Relaxed structures: Sc3BIn

In Sc3BIn, one B atom in 7 was replaced by C, N or Ga. All runs used one cell of 35 atoms, in which the atoms and the lattice relaxed.

Sc3BIn (R-3m), relaxed in PBE:
{"group": "R-3m", "cell": {"a": 6.632, "c": 8.114}, "sites": [["B", "3b", 0, 0, 0.5], ["In", "3a", 0, 0, 0], ["Sc", "9e", 0, 0.5, 0]]}

C substituting for B in Sc3BIn (R-3m), 1 in 7, relaxed in r2SCAN:
{"group": "R-3", "cell": {"a": 17.442, "c": 8.067}, "sites": [["B", "18f", 0.0474, 0.8102, 0.1681], ["C", "3b", 0, 0, 0.5], ["In", "3a", 0, 0, 0], ["In", "18f", 0.0475, 0.8101, 0.6665], ["Sc", "9e", 0, 0.5, 0], ["Sc", "18f", 0.0233, 0.9066, 0.3366], ["Sc", "18f", 0.0237, 0.4048, 0.3327], ["Sc", "18f", 0.0714, 0.214, 0.0001]]}

C substituting for B in Sc3BIn (R-3m), 1 in 7, relaxed in PBE:
{"group": "R-3", "cell": {"a": 17.471, "c": 8.08}, "sites": [["B", "18f", 0.0473, 0.8102, 0.1682], ["C", "3b", 0, 0, 0.5], ["In", "3a", 0, 0, 0], ["In", "18f", 0.0475, 0.8101, 0.6665], ["Sc", "9e", 0, 0.5, 0], ["Sc", "18f", 0.0233, 0.9066, 0.3367], ["Sc", "18f", 0.0236, 0.4048, 0.3327], ["Sc", "18f", 0.0714, 0.214, 0.0001]]}

N substituting for B in Sc3BIn (R-3m), 1 in 7, relaxed in r2SCAN:
{"group": "R-3", "cell": {"a": 17.387, "c": 8.042}, "sites": [["B", "18f", 0.047, 0.8107, 0.1694], ["In", "3a", 0, 0, 0], ["In", "18f", 0.0473, 0.8109, 0.6661], ["N", "3b", 0, 0, 0.5], ["Sc", "9e", 0, 0.5, 0], ["Sc", "18f", 0.0232, 0.9068, 0.3373], ["Sc", "18f", 0.0236, 0.4049, 0.3325], ["Sc", "18f", 0.0715, 0.214, 0.0001]]}

N substituting for B in Sc3BIn (R-3m), 1 in 7, relaxed in PBE:
{"group": "R-3", "cell": {"a": 17.419, "c": 8.058}, "sites": [["B", "18f", 0.047, 0.8108, 0.1695], ["In", "3a", 0, 0, 0], ["In", "18f", 0.0473, 0.8109, 0.6661], ["N", "3b", 0, 0, 0.5], ["Sc", "9e", 0, 0.5, 0], ["Sc", "18f", 0.0232, 0.9068, 0.3373], ["Sc", "18f", 0.0235, 0.4048, 0.3325], ["Sc", "18f", 0.0715, 0.214, 0.0001]]}

Ga substituting for B in Sc3BIn (R-3m), 1 in 7, relaxed in r2SCAN:
{"group": "R-3", "cell": {"a": 17.706, "c": 8.184}, "sites": [["B", "18f", 0.0485, 0.241, 0.6613], ["Ga", "3a", 0, 0, 0], ["In", "3b", 0, 0, 0.5], ["In", "18f", 0.0472, 0.2362, 0.1649], ["Sc", "9d", 0, 0.5, 0.5], ["Sc", "18f", 0.0244, 0.6207, 0.8373], ["Sc", "18f", 0.0257, 0.1282, 0.8199], ["Sc", "18f", 0.0723, 0.8553, 0.4997]]}

Ga substituting for B in Sc3BIn (R-3m), 1 in 7, relaxed in PBE:
{"group": "R-3", "cell": {"a": 17.74, "c": 8.201}, "sites": [["B", "18f", 0.0487, 0.2414, 0.6607], ["Ga", "3a", 0, 0, 0], ["In", "3b", 0, 0, 0.5], ["In", "18f", 0.0471, 0.2361, 0.1647], ["Sc", "9d", 0, 0.5, 0.5], ["Sc", "18f", 0.0245, 0.6208, 0.8379], ["Sc", "18f", 0.0257, 0.1285, 0.8191], ["Sc", "18f", 0.0723, 0.8553, 0.4997]]}
